Relaxed structures: Sc3RuRh2Ga3

One point defect at a time was put into Sc3RuRh2Ga3: Sc vacancy; Ga vacancy; Ga-on-Rh antisite. The perfect cell has 27 atoms. Its lattice was held, and the atoms relaxed.

Sc3RuRh2Ga3 (P-62m), relaxed in r2SCAN:
{"group": "P-62m", "cell": {"a": 7.303, "c": 3.204}, "sites": [["Ga", "3g", 0, 0.2776, 0.5], ["Rh", "2d", "1/3", "2/3", 0.5], ["Ru", "1a", 0, 0, 0], ["Sc", "3f", 0, 0.6127, 0]]}

A neutral Sc vacancy in Sc3RuRh2Ga3 (P-62m), 27-atom cell, relaxed in r2SCAN:
{"group": "Amm2", "cell": {"a": 9.612, "b": 12.649, "c": 7.303}, "sites": [["Ga", "2b", 0.5, 0, 0.2745], ["Ga", "4c", 0.154, 0, 0.2762], ["Ga", "4e", 0.5, 0.1395, 0.8651], ["Ga", "8f", 0.1635, 0.1432, 0.8611], ["Rh", "4e", 0.5, 0.1615, 0.5017], ["Rh", "8f", 0.16, 0.1608, 0.5019], ["Ru", "2a", 0, 0, 0.9846], ["Ru", "4c", 0.3284, 0, 0.9959], ["Sc", "4c", 0.3248, 0, 0.6189], ["Sc", "4d", 0, 0.1928, 0.1878], ["Sc", "8f", 0.3323, 0.195, 0.196]]}

A neutral Sc vacancy in Sc3RuRh2Ga3 (P-62m), 27-atom cell, relaxed in PBEsol:
{"group": "Amm2", "cell": {"a": 9.473, "b": 12.602, "c": 7.276}, "sites": [["Ga", "2b", 0.5, 0, 0.7212], ["Ga", "4c", 0.1551, 0, 0.718], ["Ga", "4e", 0.5, 0.1395, 0.1374], ["Ga", "8f", 0.1631, 0.1425, 0.1421], ["Rh", "4e", 0.5, 0.1634, 0.4981], ["Rh", "8f", 0.1606, 0.1632, 0.4984], ["Ru", "2a", 0, 0, 0.0098], ["Ru", "4c", 0.3282, 0, 0.0016], ["Sc", "4c", 0.3245, 0, 0.3817], ["Sc", "4d", 0, 0.1909, 0.8129], ["Sc", "8f", 0.3324, 0.1933, 0.8052]]}

A neutral Ga vacancy in Sc3RuRh2Ga3 (P-62m), 27-atom cell, relaxed in r2SCAN:
{"group": "Amm2", "cell": {"a": 9.612, "b": 12.649, "c": 7.303}, "sites": [["Ga", "4c", 0.3334, 0, 0.2729], ["Ga", "4d", 0, 0.1406, 0.8665], ["Ga", "8f", 0.333, 0.1394, 0.8603], ["Rh", "4d", 0, 0.1708, 0.5114], ["Rh", "8f", 0.3302, 0.1654, 0.4987], ["Ru", "2b", 0.5, 0, 0.995], ["Ru", "4c", 0.1631, 0, 0.9916], ["Sc", "2b", 0.5, 0, 0.6085], ["Sc", "4c", 0.1679, 0, 0.6162], ["Sc", "4e", 0.5, 0.194, 0.1933], ["Sc", "8f", 0.1667, 0.1911, 0.1944]]}

A neutral Ga vacancy in Sc3RuRh2Ga3 (P-62m), 27-atom cell, relaxed in PBEsol:
{"group": "Amm2", "cell": {"a": 9.473, "b": 12.602, "c": 7.276}, "sites": [["Ga", "4c", 0.3337, 0, 0.7236], ["Ga", "4d", 0, 0.1426, 0.1453], ["Ga", "8f", 0.3287, 0.1371, 0.1396], ["Rh", "4d", 0, 0.1726, 0.4917], ["Rh", "8f", 0.3291, 0.1677, 0.4994], ["Ru", "2b", 0.5, 0, 0.0026], ["Ru", "4c", 0.1499, 0, 0.995], ["Sc", "2b", 0.5, 0, 0.3898], ["Sc", "4c", 0.166, 0, 0.3936], ["Sc", "4e", 0.5, 0.1943, 0.8052], ["Sc", "8f", 0.1661, 0.1869, 0.8055]]}

A neutral Ga-on-Rh antisite in Sc3RuRh2Ga3 (P-62m), 27-atom cell, relaxed in r2SCAN:
{"group": "P-6", "cell": {"a": 7.303, "c": 9.612}, "sites": [["Ga", "1e", "2/3", "1/3", 0], ["Ga", "3j", 0.0012, 0.2778, 0], ["Ga", "6l", 0.2808, 0.0044, 0.333], ["Rh", "1c", "1/3", "2/3", 0], ["Rh", "2h", "1/3", "2/3", 0.3361], ["Rh", "2i", "2/3", "1/3", 0.3325], ["Ru", "1b", 0, 0, 0.5], ["Ru", "2g", 0, 0, 0.1662], ["Sc", "3k", 0.3874, 0.3868, 0.5], ["Sc", "6l", 0.0138, 0.6215, 0.1705]]}

A neutral Ga-on-Rh antisite in Sc3RuRh2Ga3 (P-62m), 27-atom cell, relaxed in PBEsol:
{"group": "P-6", "cell": {"a": 7.276, "c": 9.473}, "sites": [["Ga", "1e", "2/3", "1/3", 0], ["Ga", "3j", 0.001, 0.2797, 0], ["Ga", "6l", 0.2826, 0.004, 0.333], ["Rh", "1c", "1/3", "2/3", 0], ["Rh", "2h", "1/3", "2/3", 0.3359], ["Rh", "2i", "2/3", "1/3", 0.3323], ["Ru", "1b", 0, 0, 0.5], ["Ru", "2g", 0, 0, 0.1661], ["Sc", "3k", 0.3856, 0.3849, 0.5], ["Sc", "6l", 0.0134, 0.6231, 0.1703]]}
